Computed properties of RhRuAl (Fmmm)

This crystal was modelled from RhCoAl (Fmmm; itself made from Al2Cu by substitution) by replacing Co by Ru.

How was it computed?
Structure relaxed by PBEsol in the program VASP.

Computing times, on virtual CPUs of a shared Intel Xeon server
Method | k-points | One run
PBEsol (VASP) | 10×10×10 | 1.9 min on 2 CPUs
r2SCAN (VASP) | 10×10×10 | 8.8 min on 4 CPUs
One run is the wall time to compute the 6-atom cell from scratch, at fixed geometry with those k-points, plus any analysis of its bands, orbitals and charges, which differs between methods.

A machine-learned potential finds that this structure, once disturbed, distorts and gains at least 145 meV per atom. The density of states is a broadened average over interpolated bands, and can be 20% or more from the value at the Fermi level itself.

Where are the atoms?
data_RhRuAl
_symmetry_space_group_name_H-M 'Fmmm'
_symmetry_Int_Tables_number 69
_cell_length_a 5.168
_cell_length_b 7.085
_cell_length_c 9.389
_cell_angle_alpha 90
_cell_angle_beta 90
_cell_angle_gamma 90
loop_
_atom_site_label
_atom_site_fract_x
_atom_site_fract_y
_atom_site_fract_z
Al1 0 0 0.3634
Ru1 0 0.167 0
Rh1 0.25 0.25 0.25

What does the calculation predict?
Property | PBEsol
Formation energy (eV/atom) | −0.184
Volume per atom (Å³) | 14.32
Density of states at E_F (states/eV per atom) | 0.83

It has no band gap in PBEsol, and the states at the Fermi level are mainly Ru d and Rh d. The machine-learned potential SevenNet-0 has no result, as it relaxes the crystal to another structure.